Relaxed structures: RbCo2Se2

Films of RbCo2Se2 were cut with (100) or (101) faces. Each has the bulk's composition, and bare surfaces. The in-plane lattice was held at the bulk's, and all atoms relaxed.

RbCo2Se2 (I4/mmm), spin-polarized, relaxed in r2SCAN:
{"group": "I4/mmm", "cell": {"a": 3.84, "c": 14.867}, "sites": [["Co", "4d", 0, 0.5, 0.25], ["Rb", "2a", 0, 0, 0], ["Se", "4e", 0, 0, 0.353]]}

RbCo2Se2 (I4/mmm), spin-polarized, relaxed in r2SCAN+rVV10:
{"group": "I4/mmm", "cell": {"a": 3.812, "c": 14.714}, "sites": [["Co", "4d", 0, 0.5, 0.25], ["Rb", "2a", 0, 0, 0], ["Se", "4e", 0, 0, 0.3542]]}

The (100) surface of RbCo2Se2 (I4/mmm), 7.6 Å film, spin-polarized, relaxed in r2SCAN:
20
Lattice="3.84 0 0 0 14.8654 0 0 0 18.7253" pbc="T T F"
Se 1.92 2.951 6.158
Se 1.92 11.915 6.158
Rb 1.92 7.433 6.673
Co 0 3.757 7.201
Co 0 11.109 7.201
Rb 0 0 7.357
Co 1.92 3.899 8.6
Co 1.92 10.966 8.6
Se 0 5.54 8.77
Se 0 9.325 8.77
Se 1.92 1.892 9.955
Se 1.92 12.973 9.955
Co 0 3.533 10.125
Co 0 11.332 10.125
Rb 1.92 7.433 11.368
Co 1.92 3.676 11.524
Co 1.92 11.189 11.524
Rb 0 0 12.052
Se 0 4.482 12.567
Se 0 10.383 12.567

The (100) surface of RbCo2Se2 (I4/mmm), 7.6 Å film, spin-polarized, relaxed in PBEsol:
20
Lattice="3.8173 0 0 0 13.5879 0 0 0 18.7253" pbc="T T F"
Se 1.909 2.949 6.213
Se 1.909 10.639 6.213
Rb 1.909 6.794 6.359
Co 0 3.737 6.914
Co 0 9.851 6.914
Rb 0 0 7.465
Co 1.909 3.639 8.525
Co 1.909 9.948 8.525
Se 0 4.934 8.771
Se 0 8.654 8.771
Se 1.909 1.86 9.954
Se 1.909 11.728 9.954
Co 0 3.155 10.2
Co 0 10.433 10.2
Rb 1.909 6.794 11.26
Co 1.909 3.057 11.811
Co 1.909 10.531 11.811
Rb 0 0 12.366
Se 0 3.845 12.512
Se 0 9.743 12.512

The (100) surface of RbCo2Se2 (I4/mmm), 7.6 Å film, spin-polarized, relaxed in r2SCAN+rVV10:
20
Lattice="3.8117 0 0 0 14.7154 0 0 0 18.7253" pbc="T T F"
Se 1.906 2.94 6.156
Se 1.906 11.775 6.156
Rb 1.906 7.358 6.665
Co 0 3.75 7.209
Co 0 10.966 7.209
Rb 0 0 7.369
Co 1.906 3.873 8.605
Co 1.906 10.842 8.605
Se 0 5.51 8.8
Se 0 9.205 8.8
Se 1.906 1.847 9.925
Se 1.906 12.868 9.925
Co 0 3.484 10.121
Co 0 11.231 10.121
Rb 1.906 7.358 11.356
Co 1.906 3.608 11.517
Co 1.906 11.108 11.517
Rb 0 0 12.06
Se 0 4.418 12.57
Se 0 10.298 12.57

The (101) surface of RbCo2Se2 (I4/mmm), 11.0 Å film, spin-polarized, relaxed in r2SCAN:
15
Lattice="7.9101 0.1498 0 -1.0023 3.7069 0 0 0 22.8912" pbc="T T F"
Se 6.077 1.643 6.281
Co 4.472 3.198 6.981
Rb 1.11 0.3 7.541
Co 5.226 1.413 8.638
Se 3.225 2.861 9.002
Se 7.081 1.915 10.126
Co 5.127 3.375 10.539
Rb 2.167 0.586 11.446
Co 6.114 1.653 12.353
Se 4.16 3.114 12.765
Se 0.106 2.018 13.889
Co 6.015 3.615 14.253
Rb 3.224 0.872 15.35
Co 6.769 1.83 15.91
Se 5.164 3.385 16.611

The (101) surface of RbCo2Se2 (I4/mmm), 11.0 Å film, spin-polarized, relaxed in r2SCAN+rVV10:
15
Lattice="7.8331 0.1437 0 -0.9949 3.6796 0 0 0 22.8912" pbc="T T F"
Se 6.011 1.625 6.304
Co 4.401 3.164 7.011
Rb 1.108 0.3 7.564
Co 5.164 1.396 8.66
Se 3.167 2.831 9.031
Se 7.025 1.899 10.127
Co 5.073 3.346 10.544
Rb 2.145 0.58 11.446
Co 6.056 1.637 12.347
Se 4.104 3.084 12.764
Se 0.128 2.009 13.861
Co 5.965 3.587 14.231
Rb 3.183 0.861 15.327
Co 6.728 1.819 15.88
Se 5.118 3.358 16.587
